Mg2Pb4Se5Te (P3m1)

This crystal was derived from Mg2Cd4Se5Te (P3m1; itself made from CdSe by substitution) by replacing Cd by Pb.

How was it computed?
Structure relaxed by r2SCAN in our DFT code. Also run on that structure: G0W0@HSE06 (VASP).

Computing times, on virtual CPUs of a shared AMD EPYC server
Method | k-points | One run
r2SCAN (our DFT code) | 7×7×1 | 1.7 min on 1 CPU
r2SCAN+SOC (our DFT code) | 7×7×1 | 92 s on 2 CPUs
MGGAC (VASP) | 7×7×1 | not given
HISS (our DFT code) | 4×4×1 | 61 s on 2 CPUs
HSE06 (our DFT code) | 4×4×1 | 65 s on 2 CPUs
G0W0@HSE06 (VASP) | 3×3×1 | not given
evGW0@r2SCAN (VASP) | 3×3×1 | not given
One run is the wall time to compute the 12-atom cell from scratch, at fixed geometry with those k-points, plus any analysis of its bands, orbitals and charges, which differs between methods. Semilocal runs correct the energies, forces and stresses of HISS (our DFT code) and HSE06 (our DFT code) for a coarse k-mesh, and a single run's time leaves them out.

The cell's proportions changed by 23% as it relaxed. A machine-learned potential finds that this structure, once disturbed, distorts and gains at least 60 meV per atom. The G0W0@HSE06 k-mesh misses a band edge, which was reached by a step of 0.37 eV along the r2SCAN bands. Spin-orbit coupling is left out of the properties listed below, though the crystal holds Pb and Te.

What does the calculation predict?
Property | r2SCAN | G0W0@HSE06
Band gap (eV) | 1.18 | 1.68
Formation energy (eV/atom) | −0.736 | n/a
Volume per atom (Å³) | 35.10 | n/a
Harmonic-mean electron mass (m_e) | 0.483 | n/a

In r2SCAN the gap is indirect; the valence edge is mainly Se p. The self-consistent evGW0@r2SCAN in the program VASP gives a band gap of 1.53 eV. Local-orbital vdW-DF in the program SIESTA disagrees on the volume per atom, giving 37.76 Å³. PBEsol in our DFT code disagrees on the formation energy, giving −0.543 eV/atom.

What is known of its stability?
At 0 K, r2SCAN finds a vibration that is very soft or unstable.

Where are the atoms?
data_Mg2Pb4Se5Te
_symmetry_space_group_name_H-M 'P3m1'
_symmetry_Int_Tables_number 156
_cell_length_a 4.298
_cell_length_b 4.298
_cell_length_c 26.329
_cell_angle_alpha 90
_cell_angle_beta 90
_cell_angle_gamma 120
loop_
_atom_site_label
_atom_site_fract_x
_atom_site_fract_y
_atom_site_fract_z
Mg1 0.3333 0.6667 0.1591
Mg2 0 0 0.6699
Se1 0 0 0.1344
Se2 0.3333 0.6667 0.6449
Se3 0 0 0.4621
Se4 0.3333 0.6667 0.9515
Se5 0 0 0.7725
Pb1 0 0 0.3359
Pb2 0.3333 0.6667 0.5174
Pb3 0.3333 0.6667 0.8265
Pb4 0 0 0.0068
Te1 0.3333 0.6667 0.2707